Relaxed structures: InCuS

In InCuS, every Cu atom was replaced by Ag, Au or Hg. Each began in the structure of InCuS, and the atoms and the lattice relaxed within its symmetry.

InCuS (Cmme), unstable to distortion according to a learned potential, relaxed in LDA (GPAW):
{"group": "Cmme", "cell": {"a": 5.653, "b": 10.016, "c": 5.259}, "sites": [["Cu", "4f", 0.25, 0.25, 0.5], ["In", "4c", 0, 0, 0], ["S", "4g", 0, 0.25, 0.2066]]}
